Monoclinic Mg2Cu2HfSiO8 from first principles

This crystal was built from MgZnHfO4 (Imma) by replacing Zn by Cu, then replacing 50% of the Hf by Si in an ordered pattern.

The geometry is from r2SCAN (VASP, 520 eV cutoff) under symmetry constraints. Single-point runs followed with the hybrid HSE06 (VASP). Values from PBEsol (VASP) and the machine-learned potential MACE-MPA-0 follow a separate relaxation.

Computing times, on virtual CPUs of a shared Intel Xeon server
Method | k-points | One run
r2SCAN (VASP) | 7×7×7 | not given
r2SCAN (GPAW) | 7×7×7 | 32 min on 8 CPUs
PBEsol (VASP) | 7×7×7 | not given
HSE06 (VASP) | 6×6×6 | not given
MACE-MPA-0 | n/a | under 1 s on 1 CPU
PBEsol+DMFT (w2dynamics) | 6×8×8 | not given
One run is the wall time to compute the 14-atom cell from scratch, at fixed geometry with those k-points, plus any analysis of its bands, orbitals and charges, which differs between methods. HSE06 (VASP) takes its exact exchange from every second k-point along each axis. DMFT's k-points and times are for primitive cells, which can have fewer atoms, and one run covers its bands and all the iterations of its loop.

The density of states is a broadened average over interpolated bands, and can be 20% or more from the value at the Fermi level itself. Bulk Mg2Cu2HfSiO8 was computed with parallel spins. At its relaxed geometry under PBEsol, one antiparallel start ends within 15 meV per magnetic atom, so the true order is left open.

{"space_group": "C2/m (No. 12)", "abc_angstrom": [10.225, 5.897, 5.858], "angles": [90, 122.98, 90], "sites": [["O", "4i", 0.2103, 0, 0.7041], ["O", "4i", 0.2367, 0, 0.2502], ["O", "8j", 0.0083, 0.2194, 0.283], ["Mg", "4f", 0.25, 0.25, 0.5], ["Cu", "4i", 0.3575, 0, 0.1016], ["Si", "2c", 0, 0, 0.5], ["Hf", "2a", 0, 0, 0]]}

Property | r2SCAN | HSE06 | PBEsol | MACE-MPA-0
Band gap (eV) | 0.19 | 2.53 | 0.00 | n/a
Formation energy (eV/atom) | −2.391 | n/a | −2.201 | −2.257
Spin moment per atom (μB) | 0.14 | 0.14 | 0.14 | n/a
Volume per atom (Å³) | 10.58 | n/a | 10.53 | 10.79
Bulk modulus (GPa) | n/a | n/a | n/a | 139
Density of states within 0.4 eV of E_F (states/eV per atom) | n/a | n/a | 0.49 | n/a

The r2SCAN gap is so narrow that the bands may be crossed or inverted. Dynamical mean-field theory (PBEsol+DMFT in w2dynamics; U = 9.4 eV and J = 0.98 eV on Cu d; a static U of 8 eV on O p) describes the paramagnet at 600 K. Such results depend on U and J, and a gap is typically 0.6 eV off. The paramagnet is an insulator, whose states are 34% Cu d just below the gap and 93% just above. It has a gap of about 4.5 eV and unscreened d moments of up to 1.0 μB.

At 0 K, MACE-MPA-0 finds no imaginary vibration at the zone centre.